Relaxed structures: Fe3PtPd2

Films of Fe3PtPd2 with (110) faces were cut to different thicknesses. Each has the bulk's composition, and bare surfaces. The in-plane lattice was held at the bulk's, and all atoms relaxed.

The (110) surface of Fe3PtPd2 (P4/mmm), 3.8 Å film, spin-polarized, relaxed in PBE (VASP):
12
Lattice="11.2951 0 0 0 3.8417 0 0 0 14.9208" pbc="T T F"
Pd 1.902 0 6.493
Pt 5.648 0 6.49
Pd 9.393 0 6.493
Fe 3.812 1.921 6.631
Fe 7.483 1.921 6.631
Fe 0 1.921 6.675
Fe 0 0 8.246
Fe 3.812 0 8.289
Fe 7.483 0 8.289
Pd 1.902 1.921 8.427
Pt 5.648 1.921 8.43
Pd 9.393 1.921 8.427

The (110) surface of Fe3PtPd2 (P4/mmm), 5.8 Å film, spin-polarized, relaxed in PBE (VASP):
18
Lattice="11.2951 0 0 0 3.8417 0 0 0 16.8415" pbc="T T F"
Pd 1.874 0 6.484
Pt 5.648 0 6.513
Pd 9.421 0 6.484
Fe 3.83 1.921 6.564
Fe 7.465 1.921 6.564
Fe 0 1.921 6.693
Fe 0 0 8.421
Fe 3.765 0 8.421
Fe 7.531 0 8.421
Pd 1.936 1.921 8.421
Pt 5.648 1.921 8.421
Pd 9.359 1.921 8.421
Fe 0 1.921 10.148
Pt 5.648 0 10.328
Fe 3.83 1.921 10.278
Fe 7.465 1.921 10.278
Pd 1.874 0 10.357
Pd 9.421 0 10.357

The (110) surface of Fe3PtPd2 (P4/mmm), 7.7 Å film, spin-polarized, relaxed in PBE (VASP):
24
Lattice="11.2951 0 0 0 3.8417 0 0 0 18.7623" pbc="T T F"
Pd 1.862 0 6.473
Pt 5.648 0 6.516
Pd 9.433 0 6.473
Fe 3.827 1.921 6.603
Fe 7.468 1.921 6.603
Fe 0 1.921 6.68
Fe 0 0 8.402
Fe 3.756 0 8.377
Fe 7.539 0 8.377
Pd 1.895 1.921 8.409
Pt 5.648 1.921 8.436
Pd 9.4 1.921 8.409
Pt 5.648 0 10.326
Pd 1.895 0 10.353
Pd 9.4 0 10.353
Fe 0 1.921 10.361
Fe 3.756 1.921 10.386
Fe 7.539 1.921 10.386
Fe 0 0 12.082
Fe 3.827 0 12.159
Fe 7.468 0 12.159
Pt 5.648 1.921 12.246
Pd 1.862 1.921 12.289
Pd 9.433 1.921 12.289
